Crystal record: FeCu3Ni3 (I4mm)

FeCu3Ni3 was built from RuCo3Ni3 (I4mm; itself made from Co by substitution) by replacing Ru by Fe, then replacing Co by Cu.

PBEsol: plane-wave DFT (VASP), gave the structure
HSE06: hybrid DFT (our DFT code), relaxed for itself
PET-OMat-S: machine-learned potential, relaxed for itself
SCAN+rVV10: meta-GGA DFT (VASP), at the PBEsol geometry

Computing times, on virtual CPUs of a shared AMD EPYC server
Method | k-points | One run
PBEsol (VASP) | 14×14×14 | not given
SCAN+rVV10 (VASP) | 14×14×14 | not given
r2SCAN (our DFT code) | 14×14×14 | 4.4 min on 2 CPUs
HSE06 (our DFT code) | 11×11×11 | 3.9 min on 16 CPUs
PET-OMat-S | n/a | under 1 s on 1 CPU
PBEsol+DMFT (w2dynamics) | 14×14×14 | not given
One run is the wall time to compute the 7-atom cell from scratch, at fixed geometry with those k-points, plus any analysis of its bands, orbitals and charges, which differs between methods. DMFT's k-points and times are for primitive cells, which can have fewer atoms, and one run covers its bands and all the iterations of its loop.

HSE06 tends to make a metal's bands too wide and its moments too large, so a GGA is often nearer to measurement. SCAN+rVV10 is the meta-GGA SCAN with nonlocal correlation for dispersion forces. The density of states is a broadened average over interpolated bands, and can be 20% or more from the value at the Fermi level itself. The spins were started parallel, and another order may lie lower.

data_FeCu3Ni3
_symmetry_space_group_name_H-M 'I4mm'
_symmetry_Int_Tables_number 107
_cell_length_a 2.471
_cell_length_b 2.471
_cell_length_c 24.929
_cell_angle_alpha 90
_cell_angle_beta 90
_cell_angle_gamma 90
loop_
_atom_site_label
_atom_site_fract_x
_atom_site_fract_y
_atom_site_fract_z
Cu1 0 0 0.9992
Cu2 0 0 0.1407
Cu3 0 0 0.7145
Ni1 0 0 0.5702
Ni2 0 0 0.8589
Ni3 0 0 0.4279
Fe1 0 0 0.2887

Property | Method and value
Formation energy (eV/atom) | PBEsol gives 0.036, PET-OMat-S gives 0.026
Spin moment per atom (μB) | PBEsol gives 0.48, HSE06 gives 0.79, SCAN+rVV10 gives 0.58
Volume per atom (Å³) | PBEsol gives 10.87, PET-OMat-S gives 11.30
Bulk modulus (GPa) | PET-OMat-S gives 165
Density of states at E_F (states/eV per atom) | PBEsol gives 1.09, HSE06 gives 0.37, SCAN+rVV10 gives 0.85
Highest phonon at Γ (cm⁻¹) | PET-OMat-S gives 276

It has no band gap in PBEsol, and the states at the Fermi level are mainly Ni d. It has none in HSE06 either. The hybrid HISS in our DFT code has no result, as its relaxation didn't settle in 14 steps. Dynamical mean-field theory (PBEsol+DMFT in w2dynamics; U = 6.6 eV and J = 0.82 eV on Fe d; U = 8.5 eV and J = 0.93 eV on Ni d) describes the paramagnet at 600 K. Such results depend on U and J. The paramagnet is a bad metal, in which d electrons of Fe scatter too strongly to form quasiparticles, so it has no mass enhancement. It has unscreened d moments of up to 2.1 μB.

At 0 K, r2SCAN in our DFT code finds no imaginary vibration at the zone centre. In PBEsol it is unstable against its elements.